Crystal record: BaCr2P2O10 (Fddd)

The starting structure is that of CaV2P2O10 (Fdd2), with V replaced by Cr, and Ca replaced by Ba.

Method
VASP relaxed the atoms and the lattice in PBE+U, with PBE PAW potentials (O, P, Cr_pv, Ba_sv_GW), a 520 eV cutoff, Gaussian smearing of 0.05 eV, U = 3.7 eV on Cr d and 4×4×4 k-points along the computed cell's own vectors. r2SCAN was run once at that geometry, with no U, from the same starting spins. Its potential for Cr has the 3p shell in the core. The spins are collinear and spin–orbit coupling is left out, so no moment has an orbital part. An atom's moment is the part within a sphere round it, so the atoms' moments needn't add up to the cell's. In a test, such moments on V to Ni lay typically 0.2 to 0.4 μB from measured ordered moments. In a test, a search of spin orders like the one below ended with antiparallel spins for three in four known antiferromagnets, and with parallel ones for seven in eight ferromagnets.

Computing times, on virtual CPUs of a shared server
Method | k-points | Work | Runs | Total CPU time
PBE+U (VASP) | 4×4×4 | 1 cell of 30 atoms, relaxed | 5 | 7.7 h
r2SCAN (VASP) | 4×4×4 | 1 cell of 30 atoms, fixed geometry | 1 | 2.5 h
A total includes any relaxation, mostly from another method's geometry, and further runs for band edges, spin states, other properties or references, whose cells and meshes can differ.

In a metal, r2SCAN tends to overstate moments. The PBE+U formation energy is against the pure elements, each relaxed by the same method but with no U on Cr. It includes the fitted corrections of Wang et al. (2021) that the Materials Project uses: −0.687 eV for each O and −1.999 eV for each Cr. In a test on known compounds, such values lay typically 0.05 eV per atom from measured enthalpies, and over 0.18 in one case of ten. It doesn't show whether the crystal is stable against other compounds.

Structure
The crystal is orthorhombic, Fddd (No. 70, origin choice 1), with a = 7.407 Å, b = 11.969 Å, c = 16.394 Å. These and the sites are of the conventional cell, and the computed one has 30 atoms.

Element | Site | Position | Spin moment in PBE+U (μB) | Spin moment in r2SCAN (μB)
O | 32h | 0.3303, 0.0069, 0.1550 | −0.02 | −0.01
O | 16g | 0, 0, 0.0869 | −0.50 | −0.42
O | 32h | 0.0020, 0.1046, 0.2329 | −0.02 | 0.00
P | 16g | 0, 0, 0.2890 | 0.00 | 0.01
Cr | 16c | 0.1250, 0.1250, 0.1250 | 2.60 | 2.42
Ba | 8b | 0, 0, 1/2 | 0.00 | 0.00

Results
Net spin moment of the 30-atom cell: PBE+U gives 8.00 μB, r2SCAN gives 8.00 μB
Formation energy: PBE+U gives −2.576 eV/atom
Volume: PBE+U gives 12.11 Å³ per atom

In PBE+U the state given has antiparallel spins that don't cancel, and no gap or one of under 0.1 eV. Its spins started with sizes of 4 μB on Cr. The crystal was first relaxed from a start with parallel spins, and two other patterns of signs were then tried at that geometry. The first state is the one given. The nearest other had antiparallel spins that cancel, and lay 47 meV per atom of Cr above it. An order that wasn't tried may lie lower. The relaxation kept the symmetry of the atoms and their starting spins. Any distortions of under 0.02 Å were then averaged out. The crystal started in the space group Fdd2 and ended in Fddd.